Relaxed structures: V5Si

In V5Si, a fraction x of the V atoms was replaced by Ta. Every composition used one cell of 6 atoms with 5 of these sites, and the atoms and the lattice relaxed.

TaV4Si (Cmmm), relaxed in PBEsol (GPAW):
{"group": "Cmmm", "cell": {"a": 4.199, "b": 12.434, "c": 3.17}, "sites": [["Si", "2c", 0, 0.5, 0.5], ["Ta", "2a", 0, 0, 0], ["V", "4i", 0, 0.328, 0], ["V", "4j", 0, 0.1673, 0.5]]}

Ta3V2Si (Cmmm), relaxed in PBEsol (GPAW):
{"group": "Cmmm", "cell": {"a": 4.264, "b": 12.963, "c": 3.327}, "sites": [["Si", "2c", 0, 0.5, 0.5], ["Ta", "2a", 0, 0, 0], ["Ta", "4i", 0, 0.333, 0], ["V", "4j", 0, 0.1605, 0.5]]}

Ta4VSi (Amm2), relaxed in PBEsol (GPAW):
{"group": "Amm2", "cell": {"a": 3.383, "b": 4.368, "c": 13.123}, "sites": [["Si", "2b", 0.5, 0, 0.5026], ["Ta", "2a", 0, 0, 0.3373], ["Ta", "2a", 0, 0, 0.6674], ["Ta", "2a", 0, 0, 0.9932], ["Ta", "2b", 0.5, 0, 0.1612], ["V", "2b", 0.5, 0, 0.8384]]}

Ta5Si (Cmmm), relaxed in r2SCAN (VASP):
{"group": "Cmmm", "cell": {"a": 4.453, "b": 13.364, "c": 3.48}, "sites": [["Si", "2c", 0, 0.5, 0.5], ["Ta", "2a", 0, 0, 0], ["Ta", "4i", 0, 0.3382, 0], ["Ta", "4j", 0, 0.1611, 0.5]]}

Ta5Si (Cmmm), relaxed in PBEsol (GPAW):
{"group": "Cmmm", "cell": {"a": 4.428, "b": 13.316, "c": 3.447}, "sites": [["Si", "2c", 0, 0.5, 0.5], ["Ta", "2a", 0, 0, 0], ["Ta", "4i", 0, 0.3374, 0], ["Ta", "4j", 0, 0.1616, 0.5]]}
